Relaxed structures: MoAlB

In MoAlB, one B atom in 10 was replaced by C, N or Cl. All runs used one cell of 30 atoms, in which the atoms and the lattice relaxed.

MoAlB (Cmcm), relaxed in r2SCAN+D3(BJ):
{"group": "Cmcm", "cell": {"a": 3.187, "b": 13.905, "c": 3.086}, "sites": [["Al", "4c", 0, 0.3011, 0.75], ["B", "4c", 0, 0.4662, 0.75], ["Mo", "4c", 0, 0.0896, 0.75]]}

C substituting for B in MoAlB (Cmcm), 1 in 10, relaxed in r2SCAN:
30
Lattice="-3.2094 0 -6.1581 6.416 0 -3.0776 1.6047 -6.9894 3.079" pbc="T T T"
Mo -0.001 -1.25 -6.931
Mo 3.207 -1.244 -6.927
Mo 4.806 -5.738 -5.403
Al -1.604 -2.77 -5.383
Al 1.602 -2.77 -5.393
Al 4.815 -2.776 -5.393
B -1.598 -0.467 -5.384
B 1.596 -0.467 -5.392
B 4.809 -0.465 -5.356
B 3.209 -6.517 -3.859
Al 0.007 -4.213 -3.853
Al 3.209 -4.214 -3.853
Mo 3.207 -1.256 -3.85
B 0.012 -6.52 -3.849
Mo -0.001 -1.25 -3.845
Mo 1.604 -5.731 -2.309
Mo 4.817 -5.738 -2.292
Al 1.604 -2.78 -2.309
Al 4.808 -2.776 -2.302
B 1.604 -0.472 -2.309
B 4.814 -0.465 -2.339
C 6.416 -6.565 -0.769
B -0.002 -6.517 -0.759
B 3.196 -6.52 -0.769
Al -0.001 -4.214 -0.765
Al 3.201 -4.213 -0.765
Al 6.416 -4.198 -0.769
Mo 0.001 -1.256 -0.767
Mo 4.82 -5.741 0.749
Mo 1.597 -5.741 0.791

C substituting for B in MoAlB (Cmcm), 1 in 10, relaxed in PBEsol:
30
Lattice="-3.1929 0 -6.1467 6.381 0 -3.0709 1.5965 -6.9848 3.0733" pbc="T T T"
Mo -0.002 -1.243 -6.917
Mo 3.189 -1.238 -6.913
Mo 4.778 -5.741 -5.395
Al -1.597 -2.763 -5.374
Al 1.593 -2.763 -5.381
Al 4.788 -2.769 -5.382
B -1.591 -0.464 -5.374
B 1.588 -0.464 -5.381
B 4.783 -0.463 -5.347
B 3.192 -6.515 -3.85
B 0.011 -6.517 -3.842
Al 0.006 -4.215 -3.846
Al 3.192 -4.217 -3.844
Mo -0.002 -1.243 -3.838
Mo 3.191 -1.247 -3.841
Mo 1.595 -5.732 -2.304
Mo 4.793 -5.741 -2.284
Al 1.595 -2.774 -2.304
Al 4.783 -2.769 -2.297
B 1.595 -0.469 -2.304
B 4.788 -0.463 -2.332
C 6.382 -6.565 -0.766
B -0.002 -6.515 -0.758
B 3.178 -6.517 -0.766
Al -0.003 -4.217 -0.764
Al 3.183 -4.215 -0.762
Al 6.382 -4.201 -0.766
Mo -0.002 -1.247 -0.767
Mo 4.797 -5.744 0.747
Mo 1.585 -5.744 0.791

N substituting for B in MoAlB (Cmcm), 1 in 10, relaxed in r2SCAN:
30
Lattice="-3.1676 0 -6.1989 6.3341 0 -3.0989 1.5838 -7.1597 3.0994" pbc="T T T"
Al 3.167 -3.902 -6.973
Mo -0.002 -1.278 -6.974
Mo 3.167 -1.318 -6.973
Mo 4.691 -5.972 -5.455
B 4.748 -0.584 -5.416
B -1.605 -0.502 -5.414
B 1.604 -0.502 -5.434
Al 1.514 -2.832 -5.347
Al 4.817 -2.843 -5.349
B 3.158 -6.764 -3.899
B -0.035 -6.748 -3.866
Al -0.003 -4.411 -3.872
Al 3.164 -4.409 -3.861
Mo 0.001 -1.278 -3.874
Mo 3.164 -1.314 -3.87
Al 4.684 -2.843 -2.398
Mo 4.81 -5.972 -2.292
Mo 1.583 -5.939 -2.324
Al 1.583 -2.864 -2.324
B 4.753 -0.584 -2.332
B 1.583 -0.494 -2.324
B 3.202 -6.748 -0.783
N 6.334 -5.639 -0.774
Al 0.003 -4.409 -0.788
Al 3.17 -4.411 -0.777
Mo 0.002 -1.314 -0.779
B 0.009 -6.764 -0.749
Mo 4.791 -5.964 0.727
Al 1.653 -2.832 0.698
Mo 1.543 -5.964 0.823

N substituting for B in MoAlB (Cmcm), 1 in 10, relaxed in PBEsol:
30
Lattice="-3.151 0 -6.1785 6.3016 0 -3.0891 1.5755 -7.1601 3.0892" pbc="T T T"
Al 3.151 -3.904 -6.951
Mo -0.001 -1.272 -6.952
Mo 3.151 -1.315 -6.951
Mo 4.666 -5.979 -5.444
B 4.722 -0.577 -5.393
B -1.596 -0.501 -5.397
B 1.596 -0.501 -5.415
Al 1.506 -2.827 -5.328
Al 4.793 -2.837 -5.331
B 3.145 -6.766 -3.885
B -0.028 -6.749 -3.855
Al -0.004 -4.417 -3.86
Al 3.149 -4.417 -3.851
Mo 0 -1.272 -3.86
Mo 3.149 -1.306 -3.857
Al 4.659 -2.837 -2.392
Mo 4.787 -5.979 -2.279
Mo 1.575 -5.944 -2.317
Al 1.575 -2.859 -2.317
B 4.73 -0.577 -2.329
B 1.575 -0.492 -2.317
B 3.179 -6.749 -0.779
N 6.302 -5.653 -0.772
Al 0.002 -4.417 -0.783
Al 3.155 -4.417 -0.774
Mo 0.002 -1.306 -0.777
B 0.006 -6.766 -0.749
Mo 4.77 -5.971 0.72
Al 1.644 -2.827 0.694
Mo 1.532 -5.971 0.825

Cl substituting for B in MoAlB (Cmcm), 1 in 10, relaxed in r2SCAN:
30
Lattice="-3.2254 0.0331 -6.3291 6.4692 -0.0657 -3.1739 1.6873 -7.1411 3.1648" pbc="T T T"
Mo 0.068 -1.371 -7.11
Mo 3.265 -1.351 -7.11
B 4.887 -0.628 -5.573
B 1.644 -0.532 -5.553
Al 4.877 -2.928 -5.542
B -1.591 -0.538 -5.528
Mo 4.99 -6.052 -5.403
Al 1.516 -2.806 -5.223
B 3.301 -6.795 -3.966
Al 3.261 -4.487 -3.971
Mo 3.252 -1.258 -3.975
B 0.107 -6.751 -3.945
Al 0.04 -4.457 -3.872
Mo 0.013 -1.294 -3.934
Al 4.759 -2.823 -2.719
Mo 1.704 -5.983 -2.37
Mo 4.905 -5.971 -2.442
Al 1.68 -2.843 -2.39
B 1.638 -0.523 -2.38
B 4.881 -0.615 -2.348
B 0.125 -6.75 -0.765
B 3.391 -6.73 -0.823
Cl 6.807 -5.512 -0.819
Al 0.105 -4.364 -0.843
Al 3.248 -4.361 -0.825
Al 5.772 -3.745 -0.802
Mo 0.058 -1.305 -0.824
Mo 1.773 -5.969 0.644
Mo 4.876 -5.985 0.849
Al 1.649 -2.91 0.804

Cl substituting for B in MoAlB (Cmcm), 1 in 10, relaxed in PBEsol:
30
Lattice="-3.2061 0.0345 -6.3013 6.4289 -0.0683 -3.1591 1.6801 -7.1488 3.151" pbc="T T T"
Mo 0.06 -1.361 -7.079
Mo 3.24 -1.347 -7.078
Al 4.847 -2.928 -5.522
B 4.855 -0.622 -5.539
B -1.583 -0.537 -5.504
B 1.631 -0.531 -5.528
Mo 4.96 -6.066 -5.378
Al 1.504 -2.802 -5.205
Al 3.247 -4.498 -3.958
Mo 3.235 -1.254 -3.959
B 0.111 -6.762 -3.928
B 3.282 -6.804 -3.946
Al 0.033 -4.472 -3.862
Mo 0.012 -1.285 -3.917
Al 4.726 -2.818 -2.696
Mo 1.695 -5.991 -2.36
Mo 4.887 -5.988 -2.425
Al 1.666 -2.842 -2.379
B 1.63 -0.525 -2.371
B 4.849 -0.609 -2.345
B 0.125 -6.758 -0.763
B 3.369 -6.742 -0.82
Cl 6.765 -5.545 -0.812
Al 0.104 -4.373 -0.83
Al 3.233 -4.37 -0.823
Al 5.764 -3.755 -0.797
Mo 0.053 -1.298 -0.821
Mo 1.764 -5.981 0.644
Mo 4.857 -6.001 0.834
Al 1.637 -2.909 0.806

Cl substituting for B in MoAlB (Cmcm), 1 in 10, relaxed in r2SCAN+D3(BJ):
30
Lattice="-3.2117 0.0325 -6.3014 6.4405 -0.0646 -3.1594 1.6793 -7.0992 3.1509" pbc="T T T"
Mo 0.067 -1.368 -7.08
Mo 3.251 -1.341 -7.079
Al 4.851 -2.919 -5.52
B 4.866 -0.626 -5.545
B -1.583 -0.538 -5.503
B 1.637 -0.53 -5.529
Mo 4.968 -6.009 -5.382
Al 1.505 -2.797 -5.2
B 3.285 -6.751 -3.95
Al 3.244 -4.453 -3.958
Mo 3.238 -1.257 -3.96
B 0.105 -6.709 -3.928
Al 0.036 -4.425 -3.854
Mo 0.012 -1.291 -3.916
Al 4.738 -2.815 -2.708
Mo 1.696 -5.941 -2.36
Mo 4.885 -5.927 -2.429
Al 1.673 -2.834 -2.381
B 1.633 -0.524 -2.369
B 4.861 -0.613 -2.34
B 0.126 -6.705 -0.76
B 3.375 -6.689 -0.819
Cl 6.768 -5.483 -0.814
Al 0.106 -4.331 -0.838
Al 3.235 -4.329 -0.821
Al 5.747 -3.72 -0.797
Mo 0.056 -1.303 -0.819
Mo 1.766 -5.929 0.646
Mo 4.856 -5.943 0.841
Al 1.641 -2.901 0.807
